Computed properties of RbSnCl2I (P-1)

The starting structure is a calculated one, made by putting other elements into a structure from the Materials Project or the Crystallography Open Database and relaxing it with the learned potential PET-OMat.

r2SCAN: meta-GGA DFT (our DFT code), gave the structure
HSE06: hybrid DFT (our DFT code), relaxed for itself
PBEsol: plane-wave DFT (our DFT code), relaxed for itself

Computing times, on virtual CPUs of a shared AMD EPYC server
Method | k-points | One run
r2SCAN (our DFT code) | 5×4×3 | 80 s on 1 CPU
r2SCAN (VASP) | 5×4×3 | not given
PBEsol (our DFT code) | 5×4×3 | 48 s on 1 CPU
r2SCAN+SOC (our DFT code) | 5×4×3 | 66 s on 4 CPUs
HSE06 (our DFT code) | 5×4×3 | 65 s on 4 CPUs
sX-LDA (VASP) | 3×2×2 | not given
One run is the wall time to compute the 10-atom cell from scratch, at fixed geometry with those k-points, plus any analysis of its bands, orbitals and charges, which differs between methods. Semilocal runs correct the energies, forces and stresses of sX-LDA (VASP) for a coarse k-mesh, and a single run's time leaves them out.

To within 0.02 Å, the relaxed crystal has the higher symmetry P21/m. In a test of crystals so near a higher symmetry, about one in twenty had stopped over 1 meV per atom short of its minimum. Spin-orbit coupling is left out of the properties listed below, though the crystal holds I. The formation energy's elemental references include the I2 molecule.

The crystal is triclinic (P-1). Its primitive cell in POSCAR format:
RbSnCl2I
1.0
-6.3363 -0.001 -0.1886
0.0012 7.1604 -0.0005
2.1337 0.0009 -8.0889
Cl Rb Sn I
4 2 2 2
Direct
0.7053 0.9969 0.3311
0.2947 0.0031 0.6689
0.2947 0.4971 0.669
0.7053 0.5029 0.331
0.8164 0.25 0.6753
0.1836 0.75 0.3247
0.6368 0.2499 0.1216
0.3632 0.7501 0.8784
0.1637 0.2501 0.1251
0.8363 0.7499 0.8749

At 0 K, PBEsol finds almost no stiffness against one strain.

Property | Method and value
Band gap (eV) | r2SCAN gives 2.38, HSE06 gives 2.65, PBEsol gives 1.71
Formation energy (eV/atom) | r2SCAN gives −1.472, HSE06 gives −1.349, PBEsol gives −1.330
Volume per atom (Å³) | r2SCAN gives 36.99, HSE06 gives 39.09, PBEsol gives 35.46
Highest TO phonon at Γ (cm⁻¹) | PBEsol gives 285

In r2SCAN the gap is direct; the valence edge is mainly I p and Sn s; the conduction edge is mainly Sn p.